Crystal record: MoHg6 (Fm-3m)

This crystal was derived from CrHg6 (Fm-3m; itself made from MoZn6 by substitution) by replacing Cr by Mo.

How was it computed?
Structure relaxed by PBEsol in the program VASP. Relaxed separately: the machine-learned potential PET-OMat-S.

Computing times, on virtual CPUs of a shared server
Method | k-points | One run
PBEsol (VASP) | 8×8×8 | 1.9 min on 2 CPUs
PET-OMat-S | n/a | under 1 s on 1 CPU
One run is the wall time to compute the 7-atom cell from scratch, at fixed geometry with those k-points, plus any analysis of its bands, orbitals and charges, which differs between methods.

The density of states is a broadened average over interpolated bands, and can be 20% or more from the value at the Fermi level itself. The orbitals' densities at the program's own Fermi level add up to more than the PBEsol density of states. Two such values in three are over 10% too low, and some by half.

Where are the atoms?
The crystal is cubic (Fm-3m). Its primitive cell in POSCAR format:
MoHg6
1.0
0 4.2362 4.2362
4.2362 0 4.2362
4.2362 4.2362 0
Mo Hg
1 6
Direct
0 0 0
0.5 0.5 0
0.5 0 0.5
0 0 0.5
0 0.5 0
0 0.5 0.5
0.5 0 0

What does the calculation predict?
Method | Formation energy (eV/atom) | Volume per atom (Å³) | Bulk modulus (GPa) | Density of states at E_F (states/eV per atom)
PBEsol | 0.177 | 21.72 | n/a | 0.38
PET-OMat-S | 0.264 | 22.98 | 75 | n/a

It has no band gap in PBEsol, and the states at the Fermi level are mainly Mo d. Local-orbital BLYP in the program SIESTA disagrees on the density of states at E_F, giving 0.14 states/eV per atom.

What is known of its stability?
At 0 K, PET-OMat-S finds a vibration that is very soft or unstable. In PBEsol it is unstable against its elements.